Relaxed structures: GdCoC2

In GdCoC2, a fraction x of the C atoms was replaced by B. Every composition used one cell of 8 atoms with 4 of these sites, and the atoms and the lattice relaxed.

Gd2Co2BC3 (P1), spin-polarized, relaxed in r2SCAN (doubtful):
8
Lattice="2.6181 -2.6208 0.0168 2.6682 2.6713 0.0397 -1.4461 0.0178 7.1813" pbc="T T T"
Gd 2.612 -2.248 0.031
C 2.589 0.378 0.526
B 3.251 1.022 1.684
Co 1.907 -0.321 2.253
Gd 1.945 2.322 3.696
C 1.921 -0.338 4.128
C 2.485 -0.92 5.254
Co 1.153 0.378 5.8

GdCoBC (Cc), spin-polarized, relaxed in r2SCAN (doubtful):
{"group": "Cc", "cell": {"a": 5.346, "b": 5.371, "c": 7.373, "beta": 100.87}, "sites": [["B", "4a", 0.1744, 0.3141, 0.7275], ["C", "4a", 0.0109, 0.4387, 0.5663], ["Co", "4a", 0.4427, 0.0621, 0.8071], ["Gd", "4a", 0.0022, 0.0701, 0.0096]]}

Gd2Co2B3C (P1), spin-polarized, relaxed in r2SCAN:
8
Lattice="2.679 -2.6867 0.0664 2.7204 2.7272 0.0231 -1.4315 -0.07 7.2651" pbc="T T T"
Gd 2.705 -2.348 0.127
C 2.694 0.35 0.529
B 3.338 1.006 1.711
Co 1.956 -0.367 2.246
Gd 1.945 2.353 3.702
B 1.895 -0.295 4.142
B 2.629 -1.068 5.421
Co 1.23 0.316 5.905

GdCoB2 (Cc), spin-polarized, relaxed in r2SCAN:
{"group": "Cc", "cell": {"a": 5.509, "b": 5.518, "c": 7.294, "beta": 99.72}, "sites": [["B", "4a", 0.0089, 0.4479, 0.5619], ["B", "4a", 0.1841, 0.3142, 0.7434], ["Co", "4a", 0.4365, 0.0764, 0.7966], ["Gd", "4a", 0.0007, 0.0562, 0.0086]]}
